Relaxed structures: CTa2

One point defect at a time was put into CTa2: C vacancy; Ta vacancy; B interstitial. The perfect cell has 27 atoms. Its lattice was held, and the atoms relaxed.

A neutral B interstitial in CTa2 (P-3m1), 27-atom cell, relaxed in r2SCAN (VASP):
{"group": "R-3m", "cell": {"a": 9.34, "c": 14.841}, "sites": [["B", "3a", 0, 0, 0], ["C", "3b", 0, 0, 0.5], ["C", "6c", 0, 0, 0.1758], ["C", "18g", 0, 0.3335, 0.5], ["Ta", "18h", 0.1092, 0.5546, 0.4132], ["Ta", "18h", 0.1109, 0.5554, 0.7526], ["Ta", "18h", 0.1111, 0.2222, 0.4161]]}

A neutral B interstitial in CTa2 (P-3m1), 27-atom cell, relaxed in PBEsol (VASP):
{"group": "R-3m", "cell": {"a": 9.291, "c": 14.77}, "sites": [["B", "3a", 0, 0, 0], ["C", "3b", 0, 0, 0.5], ["C", "6c", 0, 0, 0.175], ["C", "18g", 0, 0.3335, 0.5], ["Ta", "18h", 0.1092, 0.5546, 0.4135], ["Ta", "18h", 0.1104, 0.5552, 0.7528], ["Ta", "18h", 0.111, 0.2221, 0.4161]]}
